Relaxed structures: LaB12Pb

Biaxial strain was applied to LaB12Pb in the (001) plane. Positive strain is tensile. The atoms and the rest of the lattice relaxed, so that the only stress is the imposed one.

LaB12Pb (P4/mmm), -2% biaxial strain in the (001) plane, relaxed in PBEsol (VASP):
{"group": "P4/mmm", "cell": {"a": 4.077, "c": 8.368}, "sites": [["B", "2h", 0.5, 0.5, 0.1017], ["B", "2h", 0.5, 0.5, 0.4008], ["B", "8t", 0.2002, 0.5, 0.2526], ["La", "1b", 0, 0, 0.5], ["Pb", "1a", 0, 0, 0]]}

LaB12Pb (P4/mmm), -1% biaxial strain in the (001) plane, relaxed in PBEsol (VASP):
{"group": "P4/mmm", "cell": {"a": 4.119, "c": 8.355}, "sites": [["B", "2h", 0.5, 0.5, 0.1016], ["B", "2h", 0.5, 0.5, 0.4007], ["B", "8t", 0.2005, 0.5, 0.2524], ["La", "1b", 0, 0, 0.5], ["Pb", "1a", 0, 0, 0]]}

LaB12Pb (P4/mmm), +1% biaxial strain in the (001) plane, relaxed in PBEsol (VASP):
{"group": "P4/mmm", "cell": {"a": 4.202, "c": 8.328}, "sites": [["B", "2h", 0.5, 0.5, 0.1016], ["B", "2h", 0.5, 0.5, 0.4004], ["B", "8t", 0.2012, 0.5, 0.2521], ["La", "1b", 0, 0, 0.5], ["Pb", "1a", 0, 0, 0]]}

LaB12Pb (P4/mmm), +2% biaxial strain in the (001) plane, relaxed in PBEsol (VASP):
{"group": "P4/mmm", "cell": {"a": 4.243, "c": 8.315}, "sites": [["B", "2h", 0.5, 0.5, 0.1016], ["B", "2h", 0.5, 0.5, 0.4003], ["B", "8t", 0.2017, 0.5, 0.2519], ["La", "1b", 0, 0, 0.5], ["Pb", "1a", 0, 0, 0]]}

LaB12Pb (P4/mmm), +2% biaxial strain in the (001) plane, other dimensions held, relaxed in PBEsol (VASP):
{"group": "P4/mmm", "cell": {"a": 4.243, "c": 8.341}, "sites": [["B", "2h", 0.5, 0.5, 0.1016], ["B", "2h", 0.5, 0.5, 0.4003], ["B", "8t", 0.2017, 0.5, 0.252], ["La", "1b", 0, 0, 0.5], ["Pb", "1a", 0, 0, 0]]}
